Relaxed structures: Mo4Cr3

One point defect at a time was put into Mo4Cr3: Cr vacancy; Mo vacancy (15-fold site); Mo vacancy (14-fold site). The perfect cell has 28 atoms. Its lattice was held, and the atoms relaxed.

Mo4Cr3 (P6/mmm), relaxed in r2SCAN:
{"group": "P6/mmm", "cell": {"a": 4.802, "c": 4.901}, "sites": [["Cr", "3g", 0, 0.5, 0.5], ["Mo", "2c", "1/3", "2/3", 0], ["Mo", "2e", 0, 0, 0.2475]]}

Mo4Cr3 (P6/mmm), relaxed in PBEsol:
{"group": "P6/mmm", "cell": {"a": 4.776, "c": 4.869}, "sites": [["Cr", "3g", 0, 0.5, 0.5], ["Mo", "2c", "1/3", "2/3", 0], ["Mo", "2e", 0, 0, 0.2477]]}

Mo4Cr3 (P6/mmm), relaxed in r2SCAN+rVV10:
{"group": "P6/mmm", "cell": {"a": 4.791, "c": 4.889}, "sites": [["Cr", "3g", 0, 0.5, 0.5], ["Mo", "2c", "1/3", "2/3", 0], ["Mo", "2e", 0, 0, 0.2475]]}

A neutral Cr vacancy in Mo4Cr3 (P6/mmm), 28-atom cell, relaxed in r2SCAN:
{"group": "Fmmm", "cell": {"a": 9.603, "b": 9.802, "c": 16.633}, "sites": [["Cr", "4b", 0, 0, 0.5], ["Cr", "8d", 0.25, 0, 0.25], ["Cr", "16n", 0.1186, 0, 0.1204], ["Cr", "16n", 0.1278, 0, 0.3748], ["Mo", "16j", 0.25, 0.25, 0.1674], ["Mo", "16m", 0, 0.1257, 0.2493], ["Mo", "16m", 0, 0.2498, 0.0844], ["Mo", "16o", 0.2442, 0.1261, 0]]}

A neutral Cr vacancy in Mo4Cr3 (P6/mmm), 28-atom cell, relaxed in PBEsol:
{"group": "Fmmm", "cell": {"a": 9.552, "b": 9.737, "c": 16.543}, "sites": [["Cr", "4b", 0, 0, 0.5], ["Cr", "8d", 0.25, 0, 0.25], ["Cr", "16n", 0.1188, 0, 0.1205], ["Cr", "16n", 0.1277, 0, 0.3749], ["Mo", "16j", 0.25, 0.25, 0.1673], ["Mo", "16m", 0, 0.1257, 0.2494], ["Mo", "16m", 0, 0.2499, 0.0842], ["Mo", "16o", 0.2441, 0.1262, 0]]}

A neutral Cr vacancy in Mo4Cr3 (P6/mmm), 28-atom cell, relaxed in r2SCAN+rVV10:
{"group": "Fmmm", "cell": {"a": 9.582, "b": 9.779, "c": 16.596}, "sites": [["Cr", "4b", 0, 0, 0.5], ["Cr", "8d", 0.25, 0, 0.25], ["Cr", "16n", 0.1186, 0, 0.1203], ["Cr", "16n", 0.1278, 0, 0.3748], ["Mo", "16j", 0.25, 0.25, 0.1674], ["Mo", "16m", 0, 0.1257, 0.2493], ["Mo", "16m", 0, 0.2498, 0.0843], ["Mo", "16o", 0.2441, 0.1261, 0]]}

A neutral Mo vacancy (15-fold site) in Mo4Cr3 (P6/mmm), 28-atom cell, relaxed in r2SCAN:
{"group": "Fmm2", "cell": {"a": 9.603, "b": 9.802, "c": 16.633}, "sites": [["Cr", "8b", 0.25, 0.25, 0.0008], ["Cr", "8c", 0, 0.2493, 0.2492], ["Cr", "16e", 0.1248, 0.2488, 0.1247], ["Cr", "16e", 0.1252, 0.2487, 0.8752], ["Mo", "4a", 0, 0, 0.1662], ["Mo", "4a", 0, 0, 0.337], ["Mo", "4a", 0, 0, 0.6754], ["Mo", "8c", 0, 0.1223, 0.4999], ["Mo", "8c", 0, 0.1236, 0.9993], ["Mo", "8d", 0.236, 0, 0.9129], ["Mo", "8d", 0.2441, 0, 0.5817], ["Mo", "16e", 0.2488, 0.1231, 0.7503]]}

A neutral Mo vacancy (15-fold site) in Mo4Cr3 (P6/mmm), 28-atom cell, relaxed in PBEsol:
{"group": "Fmm2", "cell": {"a": 9.552, "b": 9.737, "c": 16.543}, "sites": [["Cr", "8b", 0.25, 0.25, 0.0002], ["Cr", "8c", 0, 0.2488, 0.2498], ["Cr", "16e", 0.1248, 0.2488, 0.1248], ["Cr", "16e", 0.1251, 0.2494, 0.875], ["Mo", "4a", 0, 0, 0.1663], ["Mo", "4a", 0, 0, 0.3367], ["Mo", "4a", 0, 0, 0.6752], ["Mo", "8c", 0, 0.1227, 0.5001], ["Mo", "8c", 0, 0.1238, 0.9997], ["Mo", "8d", 0.2367, 0, 0.9129], ["Mo", "8d", 0.2443, 0, 0.5818], ["Mo", "16e", 0.249, 0.1233, 0.7499]]}

A neutral Mo vacancy (15-fold site) in Mo4Cr3 (P6/mmm), 28-atom cell, relaxed in r2SCAN+rVV10:
{"group": "Fmm2", "cell": {"a": 9.582, "b": 9.779, "c": 16.596}, "sites": [["Cr", "8b", 0.25, 0.25, 0.0007], ["Cr", "8c", 0, 0.2494, 0.2493], ["Cr", "16e", 0.1248, 0.2488, 0.1247], ["Cr", "16e", 0.1251, 0.2486, 0.8751], ["Mo", "4a", 0, 0, 0.1662], ["Mo", "4a", 0, 0, 0.337], ["Mo", "4a", 0, 0, 0.6756], ["Mo", "8c", 0, 0.1223, 0.4999], ["Mo", "8c", 0, 0.1235, 0.9993], ["Mo", "8d", 0.2358, 0, 0.9128], ["Mo", "8d", 0.2441, 0, 0.5817], ["Mo", "16e", 0.2488, 0.1231, 0.7503]]}

A neutral Mo vacancy (14-fold site) in Mo4Cr3 (P6/mmm), 28-atom cell, relaxed in r2SCAN:
{"group": "Fmm2", "cell": {"a": 9.603, "b": 16.633, "c": 9.802}, "sites": [["Cr", "8c", 0, 0.2499, 0.2493], ["Cr", "8d", 0.2458, 0, 0.7542], ["Cr", "16e", 0.1213, 0.1212, 0.7566], ["Cr", "16e", 0.1257, 0.1225, 0.2476], ["Mo", "4a", 0, 0, 0.09], ["Mo", "4a", 0, 0, 0.3657], ["Mo", "4a", 0, 0, 0.627], ["Mo", "8b", 0.25, 0.25, 0.1258], ["Mo", "8b", 0.25, 0.25, 0.377], ["Mo", "8c", 0, 0.165, 0.5006], ["Mo", "8c", 0, 0.1703, 0], ["Mo", "16e", 0.249, 0.0835, 0.5026]]}

A neutral Mo vacancy (14-fold site) in Mo4Cr3 (P6/mmm), 28-atom cell, relaxed in PBEsol:
{"group": "Fmm2", "cell": {"a": 9.552, "b": 16.543, "c": 9.737}, "sites": [["Cr", "8c", 0, 0.2498, 0.2499], ["Cr", "8d", 0.246, 0, 0.7535], ["Cr", "16e", 0.1213, 0.1211, 0.7568], ["Cr", "16e", 0.1254, 0.1225, 0.2474], ["Mo", "4a", 0, 0, 0.0884], ["Mo", "4a", 0, 0, 0.3661], ["Mo", "4a", 0, 0, 0.6272], ["Mo", "8b", 0.25, 0.25, 0.1263], ["Mo", "8b", 0.25, 0.25, 0.3774], ["Mo", "8c", 0, 0.1651, 0.5006], ["Mo", "8c", 0, 0.1701, 0.0005], ["Mo", "16e", 0.2482, 0.0837, 0.5023]]}

A neutral Mo vacancy (14-fold site) in Mo4Cr3 (P6/mmm), 28-atom cell, relaxed in r2SCAN+rVV10:
{"group": "Fmm2", "cell": {"a": 9.582, "b": 16.596, "c": 9.779}, "sites": [["Cr", "8c", 0, 0.2499, 0.2494], ["Cr", "8d", 0.2459, 0, 0.7542], ["Cr", "16e", 0.1213, 0.1211, 0.7568], ["Cr", "16e", 0.1256, 0.1225, 0.2475], ["Mo", "4a", 0, 0, 0.0886], ["Mo", "4a", 0, 0, 0.3656], ["Mo", "4a", 0, 0, 0.6272], ["Mo", "8b", 0.25, 0.25, 0.1258], ["Mo", "8b", 0.25, 0.25, 0.3771], ["Mo", "8c", 0, 0.165, 0.5006], ["Mo", "8c", 0, 0.1703, 0.0001], ["Mo", "16e", 0.2488, 0.0835, 0.5026]]}
